Relaxed structures: Fe5Ni

Films of Fe5Ni with (010) faces were cut to different thicknesses. Each has the bulk's composition, and bare surfaces. Indices refer to the conventional cell of the ordered crystal (Cmmm). On the cubic axes of the simpler crystal in which Fe and Ni aren't told apart, (010) is of the type {110}. The in-plane lattice was held at the bulk's, and all atoms relaxed.

The (010) surface of Fe5Ni (Cmmm), 6.0 Å film, spin-polarized, relaxed in PBE (VASP):
6
Lattice="2.8741 0 0 0 4.0247 0 0 0 17.0614" pbc="T T F"
Fe 1.437 2.012 6.534
Fe 0 0 6.565
Fe 1.437 0 8.531
Ni 0 2.012 8.531
Fe 0 0 10.496
Fe 1.437 2.012 10.527

The (010) surface of Fe5Ni (Cmmm), 12.1 Å film, spin-polarized, relaxed in PBE (VASP):
12
Lattice="2.8741 0 0 0 4.0247 0 0 0 23.0919" pbc="T T F"
Fe 1.437 2.012 6.549
Fe 0 0 6.57
Fe 1.437 0 8.517
Ni 0 2.012 8.537
Fe 0 0 10.529
Fe 1.437 2.012 10.564
Fe 1.437 0 12.527
Fe 0 2.012 12.563
Ni 0 0 14.555
Fe 1.437 2.012 14.575
Fe 1.437 0 16.543
Fe 0 2.012 16.522

The (010) surface of Fe5Ni (Cmmm), 18.1 Å film, spin-polarized, relaxed in PBE (VASP):
18
Lattice="2.8741 0 0 0 4.0247 0 0 0 29.1224" pbc="T T F"
Fe 1.437 2.012 6.55
Fe 0 0 6.566
Fe 1.437 0 8.52
Ni 0 2.012 8.535
Fe 0 0 10.526
Fe 1.437 2.012 10.565
Fe 1.437 0 12.532
Fe 0 2.012 12.565
Ni 0 0 14.561
Fe 1.437 2.012 14.561
Fe 1.437 0 16.59
Fe 0 2.012 16.558
Fe 0 0 18.596
Fe 1.437 2.012 18.557
Fe 1.437 0 20.602
Ni 0 2.012 20.588
Fe 0 0 22.556
Fe 1.437 2.012 22.573
